Magnetic moments of Sc6Ni16Ge7 (Fm-3m)

The starting structure is Materials Project mp-570547.

VASP relaxed the atoms and the lattice in PBE, with PBE PAW potentials (Sc_sv, Ni_pv, Ge_d), a 520 eV cutoff, Gaussian smearing of 0.1 eV and 4×4×4 k-points along the computed cell's own vectors. The spins are collinear and spin–orbit coupling is left out, so no moment has an orbital part. An atom's moment is the part within a sphere round it, so the atoms' moments needn't add up to the cell's.

Computing times, on virtual CPUs of a shared Intel Xeon server
Method | k-points | Work | Runs | Total CPU time
PBE (VASP) | 4×4×4 | 1 cell of 29 atoms, relaxed | 2 | 94 min
A total includes any relaxation, mostly from another method's geometry, and further runs for band edges, spin states, other properties or references, whose cells and meshes can differ.

The PBE formation energy is against the pure elements, each relaxed by the same method, and has no fitted corrections. In a test on known compounds, such values lay typically 0.05 eV per atom from measured enthalpies, and over 0.18 in one case of ten. It doesn't show whether the crystal is stable against other compounds.

The crystal is cubic (Fm-3m). Its 29-atom cell in fractional coordinates:
a, b, c = 8.225, 8.225, 8.225 Å; α, β, γ = 60°, 60°, 60°
Sc 0.2093 0.7907 0.7907
Sc 0.2093 0.7907 0.2093
Sc 0.7907 0.2093 0.2093
Sc 0.7907 0.2093 0.7907
Sc 0.7907 0.7907 0.2093
Sc 0.2093 0.2093 0.7907
Ni 0.3804 0.3804 0.3804
Ni 0.5068 0.8311 0.8311
Ni 0.6196 0.6196 0.1411
Ni 0.1689 0.1689 0.4932
Ni 0.8311 0.8311 0.5068
Ni 0.1689 0.1689 0.1689
Ni 0.8311 0.8311 0.8311
Ni 0.3804 0.3804 0.8589
Ni 0.8311 0.5068 0.8311
Ni 0.6196 0.6196 0.6196
Ni 0.3804 0.8589 0.3804
Ni 0.1411 0.6196 0.6196
Ni 0.6196 0.1411 0.6196
Ni 0.1689 0.4932 0.1689
Ni 0.8589 0.3804 0.3804
Ni 0.4932 0.1689 0.1689
Ge 0 0 0.5
Ge 0.5 0 0.5
Ge 0.5 0.5 0.5
Ge 0 0.5 0
Ge 0.5 0.5 0
Ge 0.5 0 0
Ge 0 0.5 0.5

Spin moments in μB, in the same order of atoms:
PBE: 0.00 0.00 0.00 0.00 0.00 0.00 0.00 0.00 0.00 0.00 0.00 0.00 0.00 0.00 0.00 0.00 0.00 0.00 0.00 0.00 0.00 0.00 0.00 0.00 0.00 0.00 0.00 0.00 0.00

Net spin moment of the 29-atom cell: PBE gives 0.00 μB
Formation energy: PBE gives −0.602 eV/atom
Volume: PBE gives 13.57 Å³ per atom

In PBE the state given has no atom with a moment of 0.1 μB or more, and no gap or one of under 0.1 eV. Its spins started with sizes of 1.5 μB on Ni. The crystal was relaxed from a start with parallel spins. No antiparallel start was tried, and one might keep its moments. The relaxation kept the symmetry of the atoms and their starting spins. Any distortions of under 0.02 Å were then averaged out.